Relaxed structures: Li5CuCl6

One point defect at a time was put into Li5CuCl6: Li vacancy (site 3 of 5); Li vacancy (site 4 of 5); Cl vacancy (site 4 of 6). The perfect cell has 36 atoms. Its lattice was held, and the atoms relaxed.

Li5CuCl6 (P3m1), relaxed in PBE (GPAW):
{"group": "P3m1", "cell": {"a": 3.917, "c": 18.907}, "sites": [["Cl", "1b", "1/3", "2/3", 0.3332], ["Cl", "1b", "1/3", "2/3", 0.6666], ["Cl", "1b", "1/3", "2/3", 0.9986], ["Cl", "1c", "2/3", "1/3", 0.1659], ["Cl", "1c", "2/3", "1/3", 0.5005], ["Cl", "1c", "2/3", "1/3", 0.83], ["Cu", "1b", "1/3", "2/3", 0.7915], ["Li", "1b", "1/3", "2/3", 0.1255], ["Li", "1b", "1/3", "2/3", 0.46], ["Li", "1c", "2/3", "1/3", 0.2927], ["Li", "1c", "2/3", "1/3", 0.6275], ["Li", "1c", "2/3", "1/3", 0.958]]}

A neutral Li vacancy (site 3 of 5) in Li5CuCl6 (P3m1), 36-atom cell, spin-polarized, relaxed in PBE (GPAW):
{"group": "P31m", "cell": {"a": 6.784, "c": 18.907}, "sites": [["Cl", "1a", 0, 0, 0.1617], ["Cl", "1a", 0, 0, 0.4725], ["Cl", "1a", 0, 0, 0.831], ["Cl", "2b", "1/3", "2/3", 0.1602], ["Cl", "2b", "1/3", "2/3", 0.5016], ["Cl", "2b", "1/3", "2/3", 0.8314], ["Cl", "3c", 0, 0.6517, 0.3297], ["Cl", "3c", 0, 0.661, 0.6693], ["Cl", "3c", 0, 0.6661, 0.9966], ["Cu", "3c", 0, 0.6678, 0.7876], ["Li", "1a", 0, 0, 0.339], ["Li", "1a", 0, 0, 0.966], ["Li", "2b", "1/3", "2/3", 0.2875], ["Li", "2b", "1/3", "2/3", 0.6274], ["Li", "2b", "1/3", "2/3", 0.9647], ["Li", "3c", 0, 0.6557, 0.4578], ["Li", "3c", 0, 0.6727, 0.128]]}

A neutral Cl vacancy (site 4 of 6) in Li5CuCl6 (P3m1), 36-atom cell, spin-polarized, relaxed in PBE (GPAW):
{"group": "P31m", "cell": {"a": 6.784, "c": 18.907}, "sites": [["Cl", "1a", 0, 0, 0.3347], ["Cl", "1a", 0, 0, 0.9966], ["Cl", "2b", "1/3", "2/3", 0.3388], ["Cl", "2b", "1/3", "2/3", 0.6659], ["Cl", "2b", "1/3", "2/3", 0.9946], ["Cl", "3c", 0, 0.3244, 0.8226], ["Cl", "3c", 0, 0.326, 0.5083], ["Cl", "3c", 0, 0.3348, 0.1664], ["Cu", "1a", 0, 0, 0.7583], ["Cu", "2b", "1/3", "2/3", 0.7933], ["Li", "1a", 0, 0, 0.1247], ["Li", "1a", 0, 0, 0.4614], ["Li", "2b", "1/3", "2/3", 0.1229], ["Li", "2b", "1/3", "2/3", 0.4678], ["Li", "3c", 0, 0.3228, 0.6365], ["Li", "3c", 0, 0.3307, 0.9522], ["Li", "3c", 0, 0.3359, 0.2945]]}
